Relaxed structures: SnSi4C

Hydrostatic pressure was applied to SnSi4C. The atoms and the lattice relaxed at each pressure.

SnSi4C (Imm2), relaxed in LDA (VASP):
{"group": "Imm2", "cell": {"a": 3.552, "b": 3.782, "c": 16.093}, "sites": [["C", "2a", 0, 0, 0.1537], ["Si", "2a", 0, 0, 0.5115], ["Si", "2a", 0, 0, 0.8401], ["Si", "2b", 0, 0.5, 0.5953], ["Si", "2b", 0, 0.5, 0.9215], ["Sn", "2b", 0, 0.5, 0.228]]}

SnSi4C (Imm2), relaxed in OFR2 (VASP):
{"group": "Imm2", "cell": {"a": 3.656, "b": 3.772, "c": 16.031}, "sites": [["C", "2b", 0, 0.5, 0.1536], ["Si", "2a", 0, 0, 0.5948], ["Si", "2a", 0, 0, 0.922], ["Si", "2b", 0, 0.5, 0.5101], ["Si", "2b", 0, 0.5, 0.8388], ["Sn", "2a", 0, 0, 0.2308]]}

SnSi4C (Imm2), relaxed in r2SCAN+SOC (our DFT code):
{"group": "Imm2", "cell": {"a": 3.663, "b": 3.781, "c": 16.055}, "sites": [["C", "2a", 0, 0, 0.1536], ["Si", "2a", 0, 0, 0.5101], ["Si", "2a", 0, 0, 0.8387], ["Si", "2b", 0, 0.5, 0.595], ["Si", "2b", 0, 0.5, 0.9219], ["Sn", "2b", 0, 0.5, 0.2308]]}

SnSi4C (Imm2), relaxed in HSE06 (our DFT code):
{"group": "Imm2", "cell": {"a": 3.662, "b": 3.77, "c": 16.012}, "sites": [["C", "2b", 0, 0.5, 0.1539], ["Si", "2a", 0, 0, 0.5953], ["Si", "2a", 0, 0, 0.9218], ["Si", "2b", 0, 0.5, 0.5099], ["Si", "2b", 0, 0.5, 0.8382], ["Sn", "2a", 0, 0, 0.231]]}

SnSi4C (Imm2), relaxed in HISS (our DFT code):
{"group": "Imm2", "cell": {"a": 3.653, "b": 3.749, "c": 15.943}, "sites": [["C", "2b", 0, 0.5, 0.1543], ["Si", "2a", 0, 0, 0.5954], ["Si", "2a", 0, 0, 0.9217], ["Si", "2b", 0, 0.5, 0.5097], ["Si", "2b", 0, 0.5, 0.8377], ["Sn", "2a", 0, 0, 0.2313]]}

SnSi4C (Imm2), at 4 GPa, relaxed in r2SCAN (our DFT code):
{"group": "Imm2", "cell": {"a": 3.61, "b": 3.742, "c": 15.874}, "sites": [["C", "2a", 0, 0, 0.1534], ["Si", "2a", 0, 0, 0.5103], ["Si", "2a", 0, 0, 0.8389], ["Si", "2b", 0, 0.5, 0.5953], ["Si", "2b", 0, 0.5, 0.9218], ["Sn", "2b", 0, 0.5, 0.2303]]}

SnSi4C (Imm2), at 4 GPa, relaxed in PBEsol (our DFT code):
{"group": "Imm2", "cell": {"a": 3.515, "b": 3.764, "c": 15.972}, "sites": [["C", "2a", 0, 0, 0.1535], ["Si", "2a", 0, 0, 0.5118], ["Si", "2a", 0, 0, 0.8406], ["Si", "2b", 0, 0.5, 0.5953], ["Si", "2b", 0, 0.5, 0.9213], ["Sn", "2b", 0, 0.5, 0.2275]]}

SnSi4C (Imm2), at 4 GPa, relaxed in LDA (VASP):
{"group": "Imm2", "cell": {"a": 3.5, "b": 3.745, "c": 15.91}, "sites": [["C", "2b", 0, 0.5, 0.1538], ["Si", "2a", 0, 0, 0.5954], ["Si", "2a", 0, 0, 0.9212], ["Si", "2b", 0, 0.5, 0.5117], ["Si", "2b", 0, 0.5, 0.8403], ["Sn", "2a", 0, 0, 0.2276]]}

SnSi4C (Imm2), at 4 GPa, relaxed in OFR2 (VASP):
{"group": "Imm2", "cell": {"a": 3.588, "b": 3.736, "c": 15.874}, "sites": [["C", "2a", 0, 0, 0.1535], ["Si", "2a", 0, 0, 0.5105], ["Si", "2a", 0, 0, 0.8393], ["Si", "2b", 0, 0.5, 0.595], ["Si", "2b", 0, 0.5, 0.9218], ["Sn", "2b", 0, 0.5, 0.23]]}

SnSi4C (Imm2), at 4 GPa, relaxed in r2SCAN+SOC (our DFT code):
{"group": "Imm2", "cell": {"a": 3.601, "b": 3.745, "c": 15.892}, "sites": [["C", "2b", 0, 0.5, 0.1535], ["Si", "2a", 0, 0, 0.5952], ["Si", "2a", 0, 0, 0.9217], ["Si", "2b", 0, 0.5, 0.5105], ["Si", "2b", 0, 0.5, 0.8391], ["Sn", "2a", 0, 0, 0.23]]}

SnSi4C (Imm2), at 4 GPa, relaxed in HSE06 (our DFT code):
{"group": "Imm2", "cell": {"a": 3.612, "b": 3.733, "c": 15.826}, "sites": [["C", "2b", 0, 0.5, 0.1536], ["Si", "2a", 0, 0, 0.5956], ["Si", "2a", 0, 0, 0.9217], ["Si", "2b", 0, 0.5, 0.5103], ["Si", "2b", 0, 0.5, 0.8384], ["Sn", "2a", 0, 0, 0.2304]]}

SnSi4C (Imm2), at 4 GPa, relaxed in HISS (our DFT code):
{"group": "Imm2", "cell": {"a": 3.608, "b": 3.712, "c": 15.776}, "sites": [["C", "2b", 0, 0.5, 0.154], ["Si", "2a", 0, 0, 0.5957], ["Si", "2a", 0, 0, 0.9216], ["Si", "2b", 0, 0.5, 0.5099], ["Si", "2b", 0, 0.5, 0.8378], ["Sn", "2a", 0, 0, 0.2309]]}

SnSi4C (Imm2), at 8 GPa, relaxed in r2SCAN (our DFT code):
{"group": "Imm2", "cell": {"a": 3.5, "b": 3.733, "c": 15.837}, "sites": [["C", "2b", 0, 0.5, 0.1537], ["Si", "2a", 0, 0, 0.595], ["Si", "2a", 0, 0, 0.9213], ["Si", "2b", 0, 0.5, 0.5114], ["Si", "2b", 0, 0.5, 0.8405], ["Sn", "2a", 0, 0, 0.2281]]}

SnSi4C (Imm2), at 8 GPa, relaxed in PBEsol (our DFT code):
{"group": "Imm2", "cell": {"a": 3.469, "b": 3.733, "c": 15.805}, "sites": [["C", "2a", 0, 0, 0.1536], ["Si", "2a", 0, 0, 0.5121], ["Si", "2a", 0, 0, 0.8407], ["Si", "2b", 0, 0.5, 0.5954], ["Si", "2b", 0, 0.5, 0.921], ["Sn", "2b", 0, 0.5, 0.2271]]}

SnSi4C (Imm2), at 8 GPa, relaxed in LDA (VASP):
{"group": "Imm2", "cell": {"a": 3.457, "b": 3.714, "c": 15.751}, "sites": [["C", "2b", 0, 0.5, 0.1539], ["Si", "2a", 0, 0, 0.5955], ["Si", "2a", 0, 0, 0.9209], ["Si", "2b", 0, 0.5, 0.512], ["Si", "2b", 0, 0.5, 0.8404], ["Sn", "2a", 0, 0, 0.2273]]}

SnSi4C (Imm2), at 8 GPa, relaxed in OFR2 (VASP):
{"group": "Imm2", "cell": {"a": 3.491, "b": 3.725, "c": 15.811}, "sites": [["C", "2a", 0, 0, 0.1537], ["Si", "2a", 0, 0, 0.5114], ["Si", "2a", 0, 0, 0.8406], ["Si", "2b", 0, 0.5, 0.5947], ["Si", "2b", 0, 0.5, 0.9212], ["Sn", "2b", 0, 0.5, 0.2284]]}

SnSi4C (Imm2), at 8 GPa, relaxed in r2SCAN+SOC (our DFT code):
{"group": "Imm2", "cell": {"a": 3.506, "b": 3.729, "c": 15.831}, "sites": [["C", "2b", 0, 0.5, 0.1536], ["Si", "2a", 0, 0, 0.595], ["Si", "2a", 0, 0, 0.9213], ["Si", "2b", 0, 0.5, 0.5113], ["Si", "2b", 0, 0.5, 0.8404], ["Sn", "2a", 0, 0, 0.2283]]}

SnSi4C (Imm2), at 8 GPa, relaxed in HSE06 (our DFT code):
{"group": "Imm2", "cell": {"a": 3.461, "b": 3.741, "c": 15.858}, "sites": [["C", "2a", 0, 0, 0.1542], ["Si", "2a", 0, 0, 0.5119], ["Si", "2a", 0, 0, 0.841], ["Si", "2b", 0, 0.5, 0.595], ["Si", "2b", 0, 0.5, 0.921], ["Sn", "2b", 0, 0.5, 0.2268]]}

SnSi4C (Imm2), at 8 GPa, relaxed in HISS (our DFT code):
{"group": "Imm2", "cell": {"a": 3.566, "b": 3.68, "c": 15.636}, "sites": [["C", "2a", 0, 0, 0.1539], ["Si", "2a", 0, 0, 0.5102], ["Si", "2a", 0, 0, 0.838], ["Si", "2b", 0, 0.5, 0.596], ["Si", "2b", 0, 0.5, 0.9216], ["Sn", "2b", 0, 0.5, 0.2304]]}

SnSi4C (Imm2), at 12 GPa, relaxed in r2SCAN (our DFT code):
{"group": "Imm2", "cell": {"a": 3.457, "b": 3.706, "c": 15.698}, "sites": [["C", "2a", 0, 0, 0.1537], ["Si", "2a", 0, 0, 0.5117], ["Si", "2a", 0, 0, 0.8407], ["Si", "2b", 0, 0.5, 0.5951], ["Si", "2b", 0, 0.5, 0.921], ["Sn", "2b", 0, 0.5, 0.2278]]}

SnSi4C (Imm2), at 12 GPa, relaxed in PBEsol (our DFT code):
{"group": "Imm2", "cell": {"a": 3.426, "b": 3.708, "c": 15.658}, "sites": [["C", "2a", 0, 0, 0.1538], ["Si", "2a", 0, 0, 0.5124], ["Si", "2a", 0, 0, 0.8409], ["Si", "2b", 0, 0.5, 0.5955], ["Si", "2b", 0, 0.5, 0.9207], ["Sn", "2b", 0, 0.5, 0.2267]]}

SnSi4C (Imm2), at 12 GPa, relaxed in LDA (VASP):
{"group": "Imm2", "cell": {"a": 3.416, "b": 3.688, "c": 15.61}, "sites": [["C", "2a", 0, 0, 0.154], ["Si", "2a", 0, 0, 0.5122], ["Si", "2a", 0, 0, 0.8405], ["Si", "2b", 0, 0.5, 0.5956], ["Si", "2b", 0, 0.5, 0.9207], ["Sn", "2b", 0, 0.5, 0.227]]}

SnSi4C (Imm2), at 12 GPa, relaxed in OFR2 (VASP):
{"group": "Imm2", "cell": {"a": 3.449, "b": 3.697, "c": 15.671}, "sites": [["C", "2b", 0, 0.5, 0.1538], ["Si", "2a", 0, 0, 0.5948], ["Si", "2a", 0, 0, 0.921], ["Si", "2b", 0, 0.5, 0.5117], ["Si", "2b", 0, 0.5, 0.8407], ["Sn", "2a", 0, 0, 0.228]]}

SnSi4C (Imm2), at 12 GPa, relaxed in r2SCAN+SOC (our DFT code):
{"group": "Imm2", "cell": {"a": 3.46, "b": 3.703, "c": 15.7}, "sites": [["C", "2a", 0, 0, 0.1537], ["Si", "2a", 0, 0, 0.5116], ["Si", "2a", 0, 0, 0.8406], ["Si", "2b", 0, 0.5, 0.5952], ["Si", "2b", 0, 0.5, 0.921], ["Sn", "2b", 0, 0.5, 0.2279]]}

SnSi4C (Imm2), at 12 GPa, relaxed in HSE06 (our DFT code):
{"group": "Imm2", "cell": {"a": 3.42, "b": 3.716, "c": 15.725}, "sites": [["C", "2b", 0, 0.5, 0.1543], ["Si", "2a", 0, 0, 0.5951], ["Si", "2a", 0, 0, 0.9207], ["Si", "2b", 0, 0.5, 0.5122], ["Si", "2b", 0, 0.5, 0.8412], ["Sn", "2a", 0, 0, 0.2265]]}

SnSi4C (Imm2), at 12 GPa, relaxed in HISS (our DFT code):
{"group": "Imm2", "cell": {"a": 3.529, "b": 3.654, "c": 15.498}, "sites": [["C", "2a", 0, 0, 0.1538], ["Si", "2a", 0, 0, 0.5104], ["Si", "2a", 0, 0, 0.8381], ["Si", "2b", 0, 0.5, 0.5962], ["Si", "2b", 0, 0.5, 0.9215], ["Sn", "2b", 0, 0.5, 0.23]]}
